Crystal record: Rh3CoNi2 (R32)

This crystal was derived from RhCo (P-6m2; itself made from Co by substitution) by replacing 66.7% of the Co by Ni in an ordered pattern.

Method
The geometry is from PBEsol (VASP, 450 eV cutoff) under symmetry constraints. Values from the machine-learned potential SevenNet-0 follow a separate relaxation.

Computing times, on virtual CPUs of a shared server
Method | k-points | One run
PBEsol (VASP) | 9×9×9 | 3.6 min on 2 CPUs
SevenNet-0 | n/a | under 1 s on 1 CPU
One run is the wall time to compute the 6-atom cell from scratch, at fixed geometry with those k-points, plus any analysis of its bands, orbitals and charges, which differs between methods.

The density of states is a broadened average over interpolated bands, and can be 20% or more from the value at the Fermi level itself. Bulk Rh3CoNi2 was computed with parallel spins. At its relaxed geometry under PBEsol, one antiparallel start ends about 35 meV per magnetic atom higher, and no other order was tried.

Structure
The crystal is trigonal (R32). Its primitive cell in fractional coordinates:
a, b, c = 4.536, 4.536, 4.892 Å; α, β, γ = 117.62°, 117.62°, 60°
Ni 0.167 0.5004 0.5011
Ni 0.833 0.1663 0.4989
Co 0.5 0.8333 0.5
Rh 0 0.0009 0
Rh 0.3324 0.3333 0
Rh 0.6676 0.6657 0

Properties
Property | PBEsol | SevenNet-0
Formation energy (eV/atom) | 0.070 | 0.074
Spin moment per atom (μB) | 0.88 | n/a
Volume per atom (Å³) | 12.27 | 12.75
Bulk modulus (GPa) | n/a | 206
Density of states within 0.4 eV of E_F (states/eV per atom) | 1.35 | n/a

It has no band gap in PBEsol, and the states at the Fermi level are mainly Rh d and Ni d.

Stability
At 0 K, SevenNet-0 finds no imaginary vibration in a supercell of 48 atoms. In PBEsol it is unstable against its elements.